Crystal record: HfAlN (P31m)

This crystal was built from TiMoN (P31m; itself made from Ta2N by substitution) by replacing Mo by Al, then replacing Ti by Hf.

We optimised the atoms and lattice with plane-wave PBE in VASP, keeping the symmetry. For comparison we relaxed it with the machine-learned potential MACE-MPA-0.

Computing times, on virtual CPUs of a shared server
Method | k-points | One run
PBE (VASP) | 7×7×7 | 2 min on 1 CPU
r2SCAN (VASP) | 7×7×7 | 6.5 min on 1 CPU
MACE-MPA-0 | n/a | under 1 s on 1 CPU
One run is the wall time to compute the 9-atom cell from scratch, at fixed geometry with those k-points, plus any analysis of its bands, orbitals and charges, which differs between methods.

A machine-learned potential finds that this structure, once disturbed, distorts and gains at least 43 meV per atom. The density of states is a broadened average over interpolated bands, and can be 20% or more from the value at the Fermi level itself.

Method | Formation energy (eV/atom) | Volume per atom (Å³) | Bulk modulus (GPa) | Density of states at E_F (states/eV per atom)
PBE | −0.636 | 13.43 | n/a | 0.35
MACE-MPA-0 | −0.778 | 13.02 | 172 | n/a

It has no band gap in PBE.

At 0 K, MACE-MPA-0 finds no imaginary vibration in a supercell of 72 atoms.

data_HfAlN
_symmetry_space_group_name_H-M 'P31m'
_symmetry_Int_Tables_number 157
_cell_length_a 5.307
_cell_length_b 5.307
_cell_length_c 4.955
_cell_angle_alpha 90
_cell_angle_beta 90
_cell_angle_gamma 120
loop_
_atom_site_label
_atom_site_fract_x
_atom_site_fract_y
_atom_site_fract_z
N1 0.3333 0.6667 0.4641
N2 0 0 0.0701
Hf1 0 0.3326 0.7567
Al1 0 0.6539 0.2439